Relaxed structures: HfZr2TiO8

In HfZr2TiO8, every Zr atom was replaced by Ge or Ta. Each began in the structure of HfZr2TiO8, and the atoms and the lattice relaxed within its symmetry.

HfGe2TiO8 (Cmmm), relaxed in PBE (VASP):
{"group": "Cmmm", "cell": {"a": 6.517, "b": 6.613, "c": 5.989}, "sites": [["Ge", "4k", 0, 0, 0.255], ["Hf", "2b", 0, 0.5, 0], ["O", "4i", 0, 0.1836, 0], ["O", "4j", 0, 0.191, 0.5], ["O", "8o", 0.2031, 0.5, 0.262], ["Ti", "2c", 0, 0.5, 0.5]]}

HfGe2TiO8 (Cmmm), held on the lattice of HfZr2TiO8, relaxed in PBE (VASP):
{"group": "Cmmm", "cell": {"a": 6.812, "b": 6.842, "c": 6.372}, "sites": [["Ge", "4k", 0, 0, 0.2562], ["Hf", "2b", 0, 0.5, 0], ["O", "4g", 0.1828, 0, 0], ["O", "4h", 0.1867, 0, 0.5], ["O", "8n", 0, 0.3054, 0.2611], ["Ti", "2c", 0, 0.5, 0.5]]}
